Relaxed structures: ScNbS4

Sheets with different numbers of (100) layers were taken from layered ScNbS4, stacked as in the bulk. Indices refer to the conventional cell of the ordered crystal (P2/m). On the hexagonal axes of the simpler crystal in which Sc and Nb aren't told apart, (100) is of the type {0001}. Each sheet stands free in vacuum, and its atoms and in-plane lattice relaxed.

A sheet of ScNbS4 (P2/m), 1 layer, unstable to distortion according to a learned potential, relaxed in PBE+D3(BJ) (GPAW):
6
Lattice="6.1419 0 0 0 3.4968 0 0 0 15.9191" pbc="T T F"
S 2.102 0 6.502
S 5.024 1.748 6.509
Sc 0 0 7.96
Nb 3.071 1.748 7.96
S 4.04 0 9.418
S 1.118 1.748 9.41

A sheet of ScNbS4 (P2/m), 2 layers, relaxed in PBE+D3(BJ) (GPAW):
12
Lattice="6.137 0 0 0 3.4902 0 0 0 21.4604" pbc="T T F"
S 2.095 0 6.465
S 5.018 1.745 6.48
Sc 6.135 0 7.92
Nb 3.064 1.745 7.936
S 4.032 0 9.384
S 1.114 1.745 9.376
S 2.112 0 12.076
S 5.029 1.745 12.084
Sc 0.008 0 13.541
Nb 3.079 1.745 13.524
S 4.048 0 14.995
S 1.125 1.745 14.98
